Computed properties of KNaBr3 (R-3c)

KNaBr3 was built from KAgBr3 (R3c) by replacing Ag by Na.

Method
Structure relaxed by PBE in the program VASP. Relaxed separately: the machine-learned potential PET-OMat-S.

Computing times, on virtual CPUs of a shared server
Method | k-points | One run
PBE (VASP) | 5×5×5 | 3 min on 2 CPUs
LAK (VASP) | 5×5×5 | 6.1 min on 2 CPUs
PET-OMat-S | n/a | under 1 s on 1 CPU
One run is the wall time to compute the 10-atom cell from scratch, at fixed geometry with those k-points, plus any analysis of its bands, orbitals and charges, which differs between methods.

A machine-learned potential finds that this structure, once disturbed, distorts and gains at least 137 meV per atom. The density of states is a broadened average over interpolated bands, and can be 20% or more from the value at the Fermi level itself. The formation energy's elemental references include the Br2 molecule.

Structure
Trigonal, R-3c (No. 167, hexagonal axes), with a = 8.399 Å, c = 16.464 Å
K 6a (0, 0, 1/4)
Br 18e (0, 0.5967, 1/4)
Na 6b (0, 0, 0)

Properties
Formation energy (eV/atom): PBE gives −1.231, PET-OMat-S gives −1.285
Volume per atom (Å³): PBE gives 33.53, PET-OMat-S gives 33.52
Density of states at E_F (states/eV per atom): PBE gives 1.26

It has no band gap in PBE, and the states at the Fermi level are mainly Br p.

Stability
At 0 K, PET-OMat-S finds almost no stiffness against one strain.